Crystal record: Sc3RuIr2P3 (Amm2)

The starting structure is that of ScIrP (P-62m), with 1/3 of the Ir replaced by Ru in one ordered arrangement.

Quantum ESPRESSO relaxed the cell in PBEsol, with GBRV 1.5 ultrasoft PBEsol pseudopotentials, cutoffs of 45 Ry for the orbitals and 360 Ry for the density, and Gaussian smearing of 0.1 eV. A copy was also relaxed with the machine-learned potential PET-OMat-S.

Computing times, on virtual CPUs of a shared server
Method | k-points | One run
PBEsol (Quantum ESPRESSO) | 8×6×6 | 3.4 min on 8 CPUs
r2SCAN (GPAW) | 8×6×6 | not given
PET-OMat-S | n/a | under 1 s on 1 CPU
One run is the wall time to compute the 9-atom cell from scratch, at fixed geometry with those k-points, plus any analysis of its bands, orbitals and charges, which differs between methods.

The density of states is a broadened average over interpolated bands, and can be 20% or more from the value at the Fermi level itself. The formation energy's elemental references include orthorhombic P. The k-mesh alone can make changes of about 3% in the density of states, so its trend here is hardly resolved.

The crystal is orthorhombic (Amm2). Its primitive cell in fractional coordinates:
a, b, c = 3.79, 6.35, 6.35 Å; α, β, γ = 119.98°, 90°, 90°
P 0 0.6624 0.3314
P 0 0.3314 0.6624
P 0.5 0.0096 0.0096
Sc 0.5 0.4201 0.0002
Sc 0.5 0.0002 0.4201
Sc 0.5 0.5826 0.5826
Ru 0 0.2437 0.2437
Ir 0 0.7514 0.9987
Ir 0 0.9987 0.7514

Property | Method and value
Formation energy (eV/atom) | PBEsol gives −1.267, PET-OMat-S gives −1.191
Bulk modulus (GPa) | PET-OMat-S gives 172
Density of states within 0.4 eV of E_F (states/eV per atom) | PBEsol gives 0.47

At 0 K, PET-OMat-S finds it unstable, with imaginary vibration in a supercell of 72 atoms (down to 40i cm⁻¹).